Relaxed structures: TaWS2Se2

In TaWS2Se2, one S atom in 8 was replaced by N, P or Br. All runs used one cell of 24 atoms, in which the atoms and the lattice relaxed.

N substituting for S in TaWS2Se2 (P-6m2), 1 in 8, relaxed in PBE+D3(BJ) (VASP):
{"group": "P3m1", "cell": {"a": 6.54, "c": 12.387}, "sites": [["N", "1a", 0, 0, 0.0835], ["S", "1a", 0, 0, 0.8674], ["S", "3d", 0.5008, 0.0015, 0.1267], ["S", "3d", 0.5013, 0.0025, 0.8824], ["Se", "1b", "1/3", "2/3", 0.3599], ["Se", "1b", "1/3", "2/3", 0.6409], ["Se", "3d", 0.3325, 0.1662, 0.3602], ["Se", "3d", 0.3341, 0.1671, 0.6408], ["Ta", "1a", 0, 0, 0.5015], ["Ta", "3d", 0.5001, 0.0001, 0.5003], ["W", "1b", "1/3", "2/3", 0.0046], ["W", "3d", 0.3145, 0.1573, 0.0037]]}

P substituting for S in TaWS2Se2 (P-6m2), 1 in 8, relaxed in PBE+D3(BJ) (VASP):
{"group": "P3m1", "cell": {"a": 6.583, "c": 12.276}, "sites": [["P", "1a", 0, 0, 0.1266], ["S", "1a", 0, 0, 0.877], ["S", "3d", 0.0028, 0.5014, 0.8769], ["S", "3d", 0.5004, 0.0009, 0.1244], ["Se", "1b", "1/3", "2/3", 0.3586], ["Se", "1b", "1/3", "2/3", 0.639], ["Se", "3d", 0.3306, 0.1653, 0.3577], ["Se", "3d", 0.3338, 0.1669, 0.6406], ["Ta", "1a", 0, 0, 0.5003], ["Ta", "3d", 0.501, 0.0019, 0.4986], ["W", "1b", "1/3", "2/3", 0.0013], ["W", "3d", 0.3331, 0.1666, 0.0009]]}

Br substituting for S in TaWS2Se2 (P-6m2), 1 in 8, relaxed in PBE+D3(BJ) (VASP):
{"group": "P3m1", "cell": {"a": 6.589, "c": 12.369}, "sites": [["Br", "1a", 0, 0, 0.1402], ["S", "1a", 0, 0, 0.8792], ["S", "3d", 0.0008, 0.5004, 0.1214], ["S", "3d", 0.5011, 0.0021, 0.8728], ["Se", "1b", "1/3", "2/3", 0.3596], ["Se", "1b", "1/3", "2/3", 0.6415], ["Se", "3d", 0.3336, 0.1668, 0.6398], ["Se", "3d", 0.3346, 0.1673, 0.3615], ["Ta", "1a", 0, 0, 0.5007], ["Ta", "3d", 0.0029, 0.5014, 0.5007], ["W", "1b", "1/3", "2/3", 0.997], ["W", "3d", 0.3414, 0.1707, 0.9977]]}
